Relaxed structures: CaHg

In CaHg, every Hg atom was replaced by Pd or Cd. Each began in the structure of CaHg, and the atoms and the lattice relaxed within its symmetry.

CaHg (Pm-3m), relaxed in PBE (Quantum ESPRESSO):
{"group": "Pm-3m", "cell": {"a": 3.795}, "sites": [["Ca", "1a", 0, 0, 0], ["Hg", "1b", 0.5, 0.5, 0.5]]}

CaPd (Pm-3m), held on the lattice of CaHg, relaxed in PBE (Quantum ESPRESSO):
{"group": "Pm-3m", "cell": {"a": 3.795}, "sites": [["Ca", "1a", 0, 0, 0], ["Pd", "1b", 0.5, 0.5, 0.5]]}
